Relaxed structures: Mg3La3Au2In

In Mg3La3Au2In, one Mg atom in 9 was replaced by Al or Zn. All runs used one cell of 27 atoms, in which the atoms and the lattice relaxed.

Mg3La3Au2In (P31m), relaxed in r2SCAN:
{"group": "P31m", "cell": {"a": 7.708, "c": 4.575}, "sites": [["Au", "2b", "1/3", "2/3", 0.4998], ["In", "1a", 0, 0, 0.0003], ["La", "3c", 0, 0.5693, 0.9999], ["Mg", "3c", 0, 0.2443, 0.5001]]}

Mg3La3Au2In (P31m), relaxed in PBEsol:
{"group": "P31m", "cell": {"a": 7.579, "c": 4.557}, "sites": [["Au", "2b", "1/3", "2/3", 0.5001], ["In", "1a", 0, 0, 0.9998], ["La", "3c", 0, 0.5687, 0], ["Mg", "3c", 0, 0.2464, 0.5]]}

Mg3La3Au2In (P31m), relaxed in r2SCAN+SOC:
{"group": "P31m", "cell": {"a": 7.677, "c": 4.579}, "sites": [["Au", "2b", "1/3", "2/3", 0.5001], ["In", "1a", 0, 0, 0.9997], ["La", "3c", 0, 0.5685, 0.0001], ["Mg", "3c", 0, 0.2453, 0.4999]]}

Mg3La3Au2In (P31m), relaxed in HISS:
{"group": "P31m", "cell": {"a": 7.853, "c": 4.483}, "sites": [["Au", "2b", "1/3", "2/3", 0.5002], ["In", "1a", 0, 0, 0.9996], ["La", "3c", 0, 0.5741, 0.0001], ["Mg", "3c", 0, 0.245, 0.4999]]}

Mg3La3Au2In (P31m), relaxed in HSE06:
{"group": "P31m", "cell": {"a": 7.825, "c": 4.489}, "sites": [["Au", "2b", "1/3", "2/3", 0.4998], ["In", "1a", 0, 0, 0.0004], ["La", "3c", 0, 0.5738, 0.9999], ["Mg", "3c", 0, 0.2458, 0.5001]]}

Al substituting for Mg in Mg3La3Au2In (P31m), 1 in 9, relaxed in r2SCAN:
27
Lattice="3.849 6.7193 -4.5202 3.849 -6.7193 -4.5202 -7.6974 0 -4.5197" pbc="T T T"
Mg 0.944 -1.641 -11.302
Mg -1.885 0 -11.276
Mg 0.944 1.641 -11.302
La 3.347 0 -9.06
La -1.651 -2.902 -9.04
In 0.01 0 -9.036
La -1.651 2.902 -9.04
Au 0.025 -4.51 -6.781
Au -3.849 -2.243 -6.782
Au 3.846 -2.232 -6.773
Mg 0.936 -1.646 -6.773
Mg -1.887 0 -6.808
Mg 0.936 1.646 -6.773
Au -3.849 2.243 -6.782
Au 3.846 2.232 -6.773
Au 0.025 4.51 -6.781
La 2.196 -3.853 -4.534
La -1.644 -2.891 -4.507
La -4.34 0 -4.516
In -0.066 0 -4.491
La 3.282 0 -4.509
La -1.644 2.891 -4.507
La 2.196 3.853 -4.534
Mg 0.923 -1.648 -2.267
Al -1.887 0 -2.256
Mg 0.923 1.648 -2.267
In -0.02 0 -0.032

Al substituting for Mg in Mg3La3Au2In (P31m), 1 in 9, relaxed in PBEsol:
27
Lattice="3.7739 6.5938 -4.5246 3.7739 -6.5938 -4.5246 -7.547 0 -4.524" pbc="T T T"
Mg 0.941 -1.625 -11.315
Mg -1.861 0 -11.286
Mg 0.941 1.625 -11.315
La -1.621 -2.853 -9.05
La 3.29 0 -9.06
La -1.621 2.853 -9.05
In 0.013 0 -9.046
Au 0.041 -4.44 -6.787
Au -3.775 -2.203 -6.791
Au 3.772 -2.19 -6.777
Mg 0.92 -1.633 -6.777
Mg -1.867 0 -6.815
Mg 0.92 1.633 -6.777
Au -3.775 2.203 -6.791
Au 3.772 2.19 -6.777
Au 0.041 4.44 -6.787
La 2.149 -3.773 -4.536
La -1.617 -2.846 -4.513
La -4.25 0 -4.527
In -0.067 0 -4.495
La 3.221 0 -4.515
La -1.617 2.846 -4.513
La 2.149 3.773 -4.536
Mg 0.906 -1.633 -2.269
Al -1.882 0 -2.258
Mg 0.906 1.633 -2.269
In -0.02 0 -0.033

Al substituting for Mg in Mg3La3Au2In (P31m), 1 in 9, relaxed in r2SCAN+SOC:
27
Lattice="3.8296 6.6824 -4.5334 3.8296 -6.6824 -4.5334 -7.6598 0 -4.5339" pbc="T T T"
Mg 0.944 -1.639 -11.336
Mg -1.882 0 -11.311
Mg 0.944 1.639 -11.336
La -1.646 -2.892 -9.066
In 0.008 0 -9.064
La 3.334 0 -9.081
La -1.646 2.892 -9.066
Au 0.032 -4.495 -6.801
Au -3.831 -2.232 -6.804
Au 3.827 -2.219 -6.794
Mg 0.932 -1.645 -6.792
Mg -1.884 0 -6.826
Mg 0.932 1.645 -6.792
Au -3.831 2.232 -6.804
Au 3.827 2.219 -6.794
Au 0.032 4.495 -6.801
La 2.183 -3.823 -4.545
La -1.64 -2.882 -4.522
La -4.317 0 -4.536
In -0.064 0 -4.504
La 3.275 0 -4.522
La -1.64 2.882 -4.522
La 2.183 3.823 -4.545
Mg 0.919 -1.646 -2.273
Al -1.895 0 -2.265
Mg 0.919 1.646 -2.273
In -0.022 0 -0.035

Al substituting for Mg in Mg3La3Au2In (P31m), 1 in 9, relaxed in HISS:
27
Lattice="3.9102 6.8326 -4.4392 3.9102 -6.8326 -4.4392 -7.8168 0 -4.436" pbc="T T T"
Mg 0.966 -1.671 -11.102
Mg -1.917 0 -11.061
Mg 0.966 1.671 -11.102
La -1.657 -2.922 -8.877
In 0.022 0 -8.872
La 3.374 0 -8.891
La -1.657 2.922 -8.877
Au 0.028 -4.593 -6.661
Au -3.907 -2.283 -6.662
Mg -1.913 0 -6.694
Au -3.907 2.283 -6.662
Au 0.028 4.593 -6.661
Au 3.906 -2.269 -6.645
Mg 0.954 -1.679 -6.645
Mg 0.954 1.679 -6.645
Au 3.906 2.269 -6.645
La 2.245 -3.954 -4.452
La 2.245 3.954 -4.452
La -1.655 -2.91 -4.424
La -4.434 0 -4.442
In -0.083 0 -4.403
La 3.299 0 -4.423
La -1.655 2.91 -4.424
Mg 0.949 -1.687 -2.226
Al -1.924 0 -2.216
Mg 0.949 1.687 -2.226
In -0.036 0 -0.04

Al substituting for Mg in Mg3La3Au2In (P31m), 1 in 9, relaxed in HSE06:
27
Lattice="3.9009 6.8112 -4.4431 3.9009 -6.8112 -4.4431 -7.7981 0 -4.4399" pbc="T T T"
Mg 0.967 -1.672 -11.11
Mg -1.918 0 -11.075
Mg 0.967 1.672 -11.11
La -1.655 -2.914 -8.886
In 0.018 0 -8.88
La 3.363 0 -8.899
La -1.655 2.914 -8.886
Au 0.024 -4.574 -6.665
Au -3.898 -2.276 -6.668
Au 3.896 -2.263 -6.653
Mg 0.955 -1.679 -6.652
Mg -1.916 0 -6.698
Mg 0.955 1.679 -6.652
Au -3.898 2.276 -6.668
Au 3.896 2.263 -6.653
Au 0.024 4.574 -6.665
La 2.24 -3.94 -4.457
La 2.24 3.94 -4.457
La -1.653 -2.903 -4.426
La -4.419 0 -4.443
In -0.077 0 -4.408
La 3.295 0 -4.43
La -1.653 2.903 -4.426
Mg 0.952 -1.687 -2.229
Al -1.925 0 -2.214
Mg 0.952 1.687 -2.229
In -0.028 0 -0.038

Zn substituting for Mg in Mg3La3Au2In (P31m), 1 in 9, relaxed in r2SCAN:
27
Lattice="3.8193 6.7181 -4.5377 3.8193 -6.7181 -4.5377 -7.6418 0 -4.5405" pbc="T T T"
Mg 0.92 -1.646 -11.352
Mg 0.92 1.646 -11.352
Mg -1.872 0 -11.333
La 3.376 0 -9.171
La -1.655 -2.887 -9.079
In 0.018 0 -9.081
La -1.655 2.887 -9.079
Au -0.018 -4.446 -6.807
Au -3.826 -2.235 -6.801
Au 3.822 -2.231 -6.813
Mg 0.937 -1.621 -6.803
Mg -1.874 0 -6.823
Mg 0.937 1.621 -6.803
Au -3.826 2.235 -6.801
Au 3.822 2.231 -6.813
Au -0.018 4.446 -6.807
La 2.174 -3.853 -4.566
La 2.174 3.853 -4.566
La -1.644 -2.876 -4.51
La -4.276 0 -4.458
In -0.065 0 -4.503
La 3.261 0 -4.527
La -1.644 2.876 -4.51
Mg 0.926 -1.633 -2.27
Zn -1.85 0 -2.27
Mg 0.926 1.633 -2.27
In -0.026 0 -0.033

Zn substituting for Mg in Mg3La3Au2In (P31m), 1 in 9, relaxed in PBEsol:
27
Lattice="3.7474 6.5947 -4.5347 3.7474 -6.5947 -4.5347 -7.4981 0 -4.5375" pbc="T T T"
Mg 0.915 -1.629 -11.346
Mg -1.851 0 -11.323
Mg 0.915 1.629 -11.346
La 3.322 0 -9.155
La -1.624 -2.842 -9.073
In 0.021 0 -9.074
La -1.624 2.842 -9.073
Au 0.006 -4.385 -6.804
Au -3.755 -2.196 -6.8
Au 3.751 -2.19 -6.804
Mg 0.922 -1.608 -6.795
Mg -1.856 0 -6.822
Mg 0.922 1.608 -6.795
Au -3.755 2.196 -6.8
Au 3.751 2.19 -6.804
Au 0.006 4.385 -6.804
La 2.13 -3.774 -4.557
La 2.13 3.774 -4.557
La -1.618 -2.836 -4.514
La -4.19 0 -4.466
In -0.073 0 -4.5
La 3.2 0 -4.523
La -1.618 2.836 -4.514
Mg 0.899 -1.619 -2.269
Zn -1.842 0 -2.268
Mg 0.899 1.619 -2.269
In -0.026 0 -0.033

Zn substituting for Mg in Mg3La3Au2In (P31m), 1 in 9, relaxed in r2SCAN+SOC:
27
Lattice="3.8073 6.6812 -4.5445 3.8073 -6.6812 -4.5445 -7.6168 0 -4.5463" pbc="T T T"
Mg 0.922 -1.645 -11.368
Mg -1.871 0 -11.35
Mg 0.922 1.645 -11.368
La 3.368 0 -9.18
La -1.651 -2.877 -9.09
In 0.018 0 -9.094
La -1.651 2.877 -9.09
Au -0.014 -4.427 -6.817
Au -3.814 -2.222 -6.811
Au 3.811 -2.219 -6.824
Mg 0.938 -1.619 -6.813
Mg -1.874 0 -6.831
Mg 0.938 1.619 -6.813
Au -3.814 2.222 -6.811
Au 3.811 2.219 -6.824
Au -0.014 4.427 -6.817
La 2.163 -3.823 -4.571
La 2.163 3.823 -4.571
La -1.642 -2.867 -4.518
La -4.261 0 -4.467
In -0.06 0 -4.511
La 3.259 0 -4.534
La -1.642 2.867 -4.518
Mg 0.925 -1.631 -2.272
Zn -1.853 0 -2.274
Mg 0.925 1.631 -2.272
In -0.025 0 -0.032

Zn substituting for Mg in Mg3La3Au2In (P31m), 1 in 9, relaxed in HISS:
27
Lattice="3.8884 6.8376 -4.4549 3.8884 -6.8376 -4.4549 -7.7776 0 -4.4555" pbc="T T T"
Mg 0.947 -1.677 -11.146
Mg -1.904 0 -11.12
Mg 0.947 1.677 -11.146
La 3.39 0 -8.981
La -1.664 -2.904 -8.911
In 0.022 0 -8.915
La -1.664 2.904 -8.911
Au -0.014 -4.536 -6.682
Au -3.889 -2.278 -6.68
Au 3.891 -2.27 -6.684
Mg 0.951 -1.658 -6.672
Mg -1.907 0 -6.706
Mg 0.951 1.658 -6.672
Au -3.889 2.278 -6.68
Au 3.891 2.27 -6.684
Au -0.014 4.536 -6.682
La 2.229 -3.959 -4.487
La 2.229 3.959 -4.487
La -1.659 -2.898 -4.424
La -4.383 0 -4.389
In -0.077 0 -4.412
La 3.286 0 -4.449
La -1.659 2.898 -4.424
Mg 0.958 -1.676 -2.231
Zn -1.91 0 -2.222
Mg 0.958 1.676 -2.231
In -0.032 0 -0.04

Zn substituting for Mg in Mg3La3Au2In (P31m), 1 in 9, relaxed in HSE06:
27
Lattice="3.8765 6.8135 -4.4603 3.8765 -6.8135 -4.4603 -7.7546 0 -4.4615" pbc="T T T"
Mg 0.945 -1.678 -11.159
Mg 0.945 1.678 -11.159
Mg -1.906 0 -11.136
La 3.381 0 -8.996
La -1.661 -2.896 -8.921
In 0.019 0 -8.926
La -1.661 2.896 -8.921
Au -0.017 -4.516 -6.691
Au -3.878 -2.269 -6.687
Au 3.879 -2.263 -6.693
Mg 0.952 -1.657 -6.682
Mg -1.909 0 -6.711
Mg 0.952 1.657 -6.682
Au -3.878 2.269 -6.687
Au 3.879 2.263 -6.693
Au -0.017 4.516 -6.691
La 2.222 -3.941 -4.493
La 3.279 0 -4.453
La 2.222 3.941 -4.493
La -1.654 -2.89 -4.43
La -4.371 0 -4.393
In -0.07 0 -4.42
La -1.654 2.89 -4.43
Mg 0.96 -1.675 -2.233
Zn -1.911 0 -2.226
Mg 0.96 1.675 -2.233
In -0.028 0 -0.037
